Crystal record: Ni2Cu3Al5 (P4/mmm)

Ni2Cu3Al5 was built from Pt2Cu3Al5 (P4/mmm; itself made from AlCu by substitution) by replacing Pt by Ni.

How was it computed?
The geometry is from PBE (420 eV cutoff) under symmetry constraints. Values from the machine-learned potential SevenNet-l3i5 and r2SCAN follow a separate relaxation.

Computing times, on virtual CPUs of a shared Intel Xeon (Granite Rapids) server
Method | k-points | One run
PBE | 9×9×2 | 36 s on 1 CPU
r2SCAN | 9×9×2 | 28 s on 1 CPU
SevenNet-l3i5 | n/a | under 1 s on 1 CPU
One run is the wall time to compute the 10-atom cell from scratch, at fixed geometry with those k-points, plus any analysis of its bands, orbitals and charges, which differs between methods.

The density of states is a broadened average over interpolated bands, and can be 20% or more from the value at the Fermi level itself. The properties listed below are for a state with no moment on Ni. A review of the runs doubts the density of states, as the k-mesh, or the interpolation on it, may be too coarse.

Where are the atoms?
The crystal is tetragonal (P4/mmm). Its primitive cell in extended XYZ format, in Å:
10
Lattice="-2.9082 0 0 0 -2.9082 0 0 0 15.1888" pbc="T T T"
Al 0 0 12.354
Al 0 0 0
Al 0 0 2.835
Al 0 0 5.99
Al 0 0 9.199
Cu -1.454 -1.454 4.429
Cu -1.454 -1.454 7.594
Cu -1.454 -1.454 10.759
Ni -1.454 -1.454 13.73
Ni -1.454 -1.454 1.458

What does the calculation predict?
Property | PBE | SevenNet-l3i5 | r2SCAN
Formation energy (eV/atom) | −0.374 | −0.405 | −0.398
Volume per atom (Å³) | 12.85 | 12.91 | 12.43
Bulk modulus (GPa) | n/a | 138 | n/a
Density of states at E_F (states/eV per atom) | 0.31 | n/a | 0.27
Highest phonon at Γ (cm⁻¹) | 355 | 310 | n/a

It has no band gap in PBE. The force field EAM has no result, as it relaxes the crystal to another structure.

What is known of its stability?
At 0 K, PBE finds no imaginary vibration at the zone centre.